CaAl2ZrO6 (Imm2)

This crystal was modelled from BaAl2ZrO6 (Imm2; itself made from LaAlO3 by substitution) by replacing Ba by Ca.

How was it computed?
We optimised the atoms and lattice with plane-wave PBEsol in VASP, keeping the symmetry. For comparison we relaxed it with the machine-learned potential MACE-MPA-0.

Computing times, on virtual CPUs of a shared server
Method | k-points | One run
PBEsol (VASP) | 7×7×7 | 3.2 min on 1 CPU
MACE-MPA-0 | n/a | under 1 s on 1 CPU
One run is the wall time to compute the 10-atom cell from scratch, at fixed geometry with those k-points, plus any analysis of its bands, orbitals and charges, which differs between methods.

A machine-learned potential finds that this structure, once disturbed, distorts and gains at least 11 meV per atom.

Where are the atoms?
The crystal is orthorhombic, Imm2 (No. 44), with a = 5.202 Å, b = 7.399 Å, c = 5.151 Å. Its sites are O 8e (0.234, 0.309, 0.233), 2b (1/2, 0, 0.132), 2a (0, 0, 0.415); Al 4d (0, 0.244, 0.500); Zr 2b (0, 1/2, 0.033); Ca 2a (0, 0, 0.988). Ca has 5 O at 2.20 to 2.37 Å; Zr has 5 O at 2.07 to 2.13 Å; Al has 6 O at 1.86 to 2.01 Å.

What does the calculation predict?
Band gap (eV): PBEsol gives 3.61
Formation energy (eV/atom): PBEsol gives −3.224, MACE-MPA-0 gives −3.221
Volume per atom (Å³): PBEsol gives 9.91, MACE-MPA-0 gives 10.27
Harmonic-mean electron mass (m_e): PBEsol gives 1.186
Harmonic-mean hole mass (m_e): PBEsol gives 1.16

In PBEsol the gap is direct; the valence edge is mainly O p; the conduction edge is mainly Zr d.

What is known of its stability?
At 0 K, MACE-MPA-0 finds it unstable, with imaginary vibration at the zone centre (down to 163i cm⁻¹).